Relaxed structures: CdSnSi2O7

In CdSnSi2O7, every Cd atom was replaced by Mg or Zn. Each began in the structure of CdSnSi2O7, and the atoms and the lattice relaxed within its symmetry.

MgSnSi2O7 (C2), held on the lattice of CdSnSi2O7, relaxed in PBE:
{"group": "C2", "cell": {"a": 6.849, "b": 8.627, "c": 4.711, "beta": 102.65}, "sites": [["Mg", "2a", 0, 0.3024, 0], ["O", "2b", 0, 0.0416, 0.5], ["O", "4c", 0.1145, 0.492, 0.2797], ["O", "4c", 0.2046, 0.8395, 0.2279], ["O", "4c", 0.246, 0.153, 0.2008], ["Si", "4c", 0.2135, 0.0037, 0.4104], ["Sn", "2a", 0, 0.6796, 0]]}
